Ta5MoC3N3 (Imm2)

This crystal was modelled from Ta5NbC3N3 (Imm2; itself made from TaN by substitution) by replacing Nb by Mo.

The geometry is from PBEsol (VASP, 520 eV cutoff) under symmetry constraints. Values from the machine-learned potential PET-OMat-S follow a separate relaxation.

Computing times, on virtual CPUs of a shared server
Method | k-points | One run
PBEsol (VASP) | 8×8×8 | 2.9 min on 4 CPUs
r2SCAN (VASP) | 8×8×8 | 4.8 min on 8 CPUs
PET-OMat-S | n/a | under 1 s on 1 CPU
One run is the wall time to compute the 12-atom cell from scratch, at fixed geometry with those k-points, plus any analysis of its bands, orbitals and charges, which differs between methods.

The density of states is a broadened average over interpolated bands, and can be 20% or more from the value at the Fermi level itself. The formation energy's elemental references include diamond-cubic C.

The crystal is orthorhombic (Imm2). Its primitive cell in extended XYZ format, in Å:
12
Lattice="-2.9 -4.5314 -2.6173 2.9 4.5314 -2.6173 2.9 -4.5314 2.6173" pbc="T T T"
C 2.9 -2.757 -1.601
C 2.9 0 -2.012
C 2.9 2.757 -1.601
N 0 0 -2.048
N 0 -6.291 -1.593
N 0 -2.772 -1.593
Mo 0 -4.531 -2.61
Ta 0 0 -0.019
Ta 1.443 -6.043 -0.002
Ta 1.457 1.511 -2.62
Ta 1.457 -1.511 -2.62
Ta 1.443 -3.02 -0.002

At 0 K, PET-OMat-S finds no imaginary vibration at the zone centre.

Property | PBEsol | PET-OMat-S
Formation energy (eV/atom) | −0.754 | −0.666
Volume per atom (Å³) | 11.46 | 11.71
Bulk modulus (GPa) | n/a | 291
Density of states within 0.4 eV of E_F (states/eV per atom) | 0.26 | n/a

It has no band gap in PBEsol, and the states at the Fermi level are mainly Ta d and Mo d.